Sc2CoIrO6 (C2/m)

The starting structure is that of LaCoO3 (C2/c), with La replaced by Sc and half of the Co replaced by Ir in one ordered arrangement.

GPAW relaxed the cell in PBE, with GPAW's PBE PAW data sets, plane waves to 800 eV, Gaussian smearing of 0.1 eV. That geometry also served for r2SCAN (VASP) and LDA (VASP). A copy was also relaxed with the machine-learned potential SevenNet-l3i5.

Computing times, on virtual CPUs of a shared server
Method | k-points | One run
PBE (GPAW) | 7×7×7 | 3 min on 8 CPUs
LDA (VASP) | 7×7×7 | not given
r2SCAN (VASP) | 7×7×7 | not given
SevenNet-l3i5 | n/a | under 1 s on 1 CPU
One run is the wall time to compute the 10-atom cell from scratch, at fixed geometry with those k-points, plus any analysis of its bands, orbitals and charges, which differs between methods.

The properties listed below are for a state with no moment on Co. Spin-orbit coupling is left out of the properties listed below, though the crystal holds Ir.

The crystal is monoclinic (C2/m). Its primitive cell in fractional coordinates:
a, b, c = 5.365, 5.426, 5.284 Å; α, β, γ = 56.98°, 59.5°, 60.37°
O 0.1612 0.3441 0.3256
O 0.8388 0.6559 0.6744
O 0.3309 0.6559 0.6744
O 0.6691 0.3441 0.3256
O 0.7591 0.8892 0.0926
O 0.2409 0.1108 0.9074
Sc 0.7485 0.2958 0.7073
Sc 0.2515 0.7042 0.2927
Co 0 0.5 0
Ir 0.5 0 0.5

Sc has 5 O at 2.03 to 2.14 Å; Co has 6 O at 1.90 to 2.04 Å; Ir has 6 O at 2.03 to 2.12 Å.

At 0 K, SevenNet-l3i5 finds it unstable, with imaginary vibration in a supercell of 80 atoms (down to 130i cm⁻¹).

Property | Method and value
Band gap (eV) | PBE gives 0.37, r2SCAN gives 0.89, LDA gives 0.19
Formation energy (eV/atom) | PBE gives −1.996
Volume per atom (Å³) | PBE gives 10.60, SevenNet-l3i5 gives 11.54
Bulk modulus (GPa) | SevenNet-l3i5 gives 115

In PBE the gap is indirect; the valence edge is mainly Co d and Ir d.